Relaxed structures: BaMgAu

Films of BaMgAu with (10-10) faces were cut to different thicknesses. Each has the bulk's composition, and bare surfaces. Indices refer to the conventional cell of the ordered crystal (P-62m). The in-plane lattice was held at the bulk's, and all atoms relaxed.

The (10-10) surface of BaMgAu (P-62m), 7.0 Å film, relaxed in r2SCAN:
9
Lattice="8.3238 0 0 0 4.4385 0 0 0 18.846" pbc="T T F"
Ba 5.976 0 6.478
Au 8.194 2.219 7.364
Mg 3.185 2.219 7.853
Ba 0.747 0 9.423
Au 4.269 0 9.423
Mg 6.054 2.219 9.423
Mg 3.185 2.219 10.993
Au 8.194 2.219 11.482
Ba 5.976 0 12.368

The (10-10) surface of BaMgAu (P-62m), 7.0 Å film, relaxed in PBEsol:
9
Lattice="8.0921 0 0 0 4.4519 0 0 0 18.846" pbc="T T F"
Ba 5.834 0 6.546
Au 8.032 2.226 7.394
Mg 3.011 2.226 7.816
Ba 0.722 0 9.423
Au 4.137 0 9.423
Mg 5.894 2.226 9.423
Mg 3.011 2.226 11.03
Au 8.032 2.226 11.452
Ba 5.834 0 12.3

The (10-10) surface of BaMgAu (P-62m), 14.0 Å film, relaxed in r2SCAN:
18
Lattice="8.3238 0 0 0 4.4385 0 0 0 25.8541" pbc="T T F"
Ba 6.045 0 6.255
Au 8.253 2.219 7.313
Mg 2.967 2.219 7.66
Mg 5.844 2.219 9.031
Au 4.142 0 9.179
Ba 0.633 0 9.46
Mg 3.251 2.219 10.917
Au 0.281 2.219 11.957
Ba 6.04 0 12.154
Ba 1.878 0 13.701
Au 4.443 2.219 13.898
Mg 7.413 2.219 14.937
Ba 4.795 0 16.394
Au 8.304 0 16.675
Mg 1.682 2.219 16.823
Mg 7.129 2.219 18.195
Au 4.092 2.219 18.541
Ba 1.883 0 19.599

The (10-10) surface of BaMgAu (P-62m), 14.0 Å film, relaxed in PBEsol:
18
Lattice="8.0921 0 0 0 4.4519 0 0 0 25.8541" pbc="T T F"
Ba 5.873 0 6.453
Au 8.048 2.226 7.426
Mg 2.893 2.226 7.776
Mg 5.772 2.226 9.212
Au 4.058 0 9.28
Ba 0.625 0 9.533
Mg 3.122 2.226 11.022
Au 0.199 2.226 11.923
Ba 5.824 0 12.2
Ba 1.778 0 13.654
Au 4.245 2.226 13.931
Mg 7.168 2.226 14.832
Ba 4.671 0 16.321
Au 0.012 0 16.574
Mg 1.726 2.226 16.642
Mg 6.939 2.226 18.078
Au 4.002 2.226 18.428
Ba 1.827 0 19.401

The (10-10) surface of BaMgAu (P-62m), 21.0 Å film, relaxed in r2SCAN:
27
Lattice="8.3238 0 0 0 4.4385 0 0 0 32.8621" pbc="T T F"
Ba 6.027 0 6.104
Au 8.227 2.219 7.183
Mg 2.901 2.219 7.49
Mg 5.798 2.219 8.874
Au 4.095 0 9.017
Ba 0.558 0 9.349
Mg 3.209 2.219 10.668
Au 0.174 2.219 11.866
Ba 5.943 0 12.051
Ba 1.938 0 13.466
Au 4.466 2.219 14.001
Mg 7.423 2.219 14.753
Au 0.038 0 16.431
Ba 4.885 0 16.431
Mg 1.767 2.219 16.431
Mg 7.423 2.219 18.109
Au 4.466 2.219 18.861
Ba 1.938 0 19.397
Ba 5.943 0 20.811
Au 0.174 2.219 20.996
Mg 3.209 2.219 22.194
Ba 0.558 0 23.513
Au 4.095 0 23.845
Mg 5.798 2.219 23.988
Mg 2.901 2.219 25.372
Au 8.227 2.219 25.679
Ba 6.027 0 26.758

The (10-10) surface of BaMgAu (P-62m), 21.0 Å film, relaxed in PBEsol:
27
Lattice="8.0921 0 0 0 4.4519 0 0 0 32.8621" pbc="T T F"
Ba 5.846 0 6.448
Au 8.028 2.226 7.412
Mg 2.869 2.226 7.764
Mg 5.755 2.226 9.214
Au 4.035 0 9.277
Ba 0.591 0 9.522
Mg 3.104 2.226 10.959
Au 0.128 2.226 11.903
Ba 5.765 0 12.227
Ba 1.793 0 13.556
Au 4.188 2.226 14.072
Mg 7.19 2.226 14.8
Au 0.032 0 16.431
Ba 4.74 0 16.431
Mg 1.841 2.226 16.431
Mg 7.19 2.226 18.062
Au 4.188 2.226 18.79
Ba 1.793 0 19.306
Ba 5.765 0 20.635
Au 0.128 2.226 20.959
Mg 3.104 2.226 21.903
Ba 0.591 0 23.34
Au 4.035 0 23.586
Mg 5.755 2.226 23.648
Mg 2.869 2.226 25.098
Au 8.028 2.226 25.45
Ba 5.846 0 26.414
